Relaxed structures: Nb2Pt9Al

One point defect at a time was put into Nb2Pt9Al: Pt vacancy (site 1 of 4); Pt vacancy (site 3 of 4). The perfect cell has 24 atoms. Its lattice was held, and the atoms relaxed.

Nb2Pt9Al (P4/mmm), relaxed in r2SCAN:
{"group": "P4/mmm", "cell": {"a": 3.948, "c": 11.856}, "sites": [["Al", "1a", 0, 0, 0], ["Nb", "2g", 0, 0, 0.3277], ["Pt", "1c", 0.5, 0.5, 0], ["Pt", "2e", 0, 0.5, 0.5], ["Pt", "2h", 0.5, 0.5, 0.3331], ["Pt", "4i", 0, 0.5, 0.1665]]}

Nb2Pt9Al (P4/mmm), relaxed in PBEsol:
{"group": "P4/mmm", "cell": {"a": 3.928, "c": 11.792}, "sites": [["Al", "1a", 0, 0, 0], ["Nb", "2g", 0, 0, 0.3283], ["Pt", "1c", 0.5, 0.5, 0], ["Pt", "2e", 0, 0.5, 0.5], ["Pt", "2h", 0.5, 0.5, 0.333], ["Pt", "4i", 0, 0.5, 0.1669]]}

A neutral Pt vacancy (site 1 of 4) in Nb2Pt9Al (P4/mmm), 24-atom cell, relaxed in r2SCAN:
{"group": "I4/mmm", "cell": {"a": 5.583, "c": 23.711}, "sites": [["Al", "4c", 0, 0.5, 0], ["Nb", "8g", 0, 0.5, 0.1623], ["Pt", "2b", 0, 0, 0.5], ["Pt", "4e", 0, 0, 0.1648], ["Pt", "4e", 0, 0, 0.3319], ["Pt", "8f", 0.25, 0.25, 0.25], ["Pt", "16m", 0.25, 0.25, 0.4185]]}

A neutral Pt vacancy (site 1 of 4) in Nb2Pt9Al (P4/mmm), 24-atom cell, relaxed in PBEsol:
{"group": "I4/mmm", "cell": {"a": 5.556, "c": 23.584}, "sites": [["Al", "4c", 0, 0.5, 0], ["Nb", "8g", 0, 0.5, 0.1626], ["Pt", "2b", 0, 0, 0.5], ["Pt", "4e", 0, 0, 0.1649], ["Pt", "4e", 0, 0, 0.3321], ["Pt", "8f", 0.25, 0.25, 0.25], ["Pt", "16m", 0.2499, 0.2499, 0.4182]]}

A neutral Pt vacancy (site 3 of 4) in Nb2Pt9Al (P4/mmm), 24-atom cell, relaxed in r2SCAN:
{"group": "I4mm", "cell": {"a": 5.583, "c": 23.711}, "sites": [["Al", "4b", 0, 0.5, 0.0007], ["Nb", "4b", 0, 0.5, 0.1643], ["Nb", "4b", 0, 0.5, 0.335], ["Pt", "2a", 0, 0, 0.0017], ["Pt", "2a", 0, 0, 0.3312], ["Pt", "2a", 0, 0, 0.5003], ["Pt", "2a", 0, 0, 0.6661], ["Pt", "2a", 0, 0, 0.8342], ["Pt", "8c", 0.2467, 0.2467, 0.0858], ["Pt", "8c", 0.249, 0.249, 0.2475], ["Pt", "8c", 0.25, 0.25, 0.4166]]}

A neutral Pt vacancy (site 3 of 4) in Nb2Pt9Al (P4/mmm), 24-atom cell, relaxed in PBEsol:
{"group": "I4mm", "cell": {"a": 5.556, "c": 23.584}, "sites": [["Al", "4b", 0, 0.5, 0.0008], ["Nb", "4b", 0, 0.5, 0.1646], ["Nb", "4b", 0, 0.5, 0.3348], ["Pt", "2a", 0, 0, 0.0016], ["Pt", "2a", 0, 0, 0.3314], ["Pt", "2a", 0, 0, 0.5004], ["Pt", "2a", 0, 0, 0.6661], ["Pt", "2a", 0, 0, 0.8339], ["Pt", "8c", 0.2467, 0.2467, 0.0858], ["Pt", "8c", 0.2489, 0.2489, 0.2477], ["Pt", "8c", 0.25, 0.25, 0.4164]]}
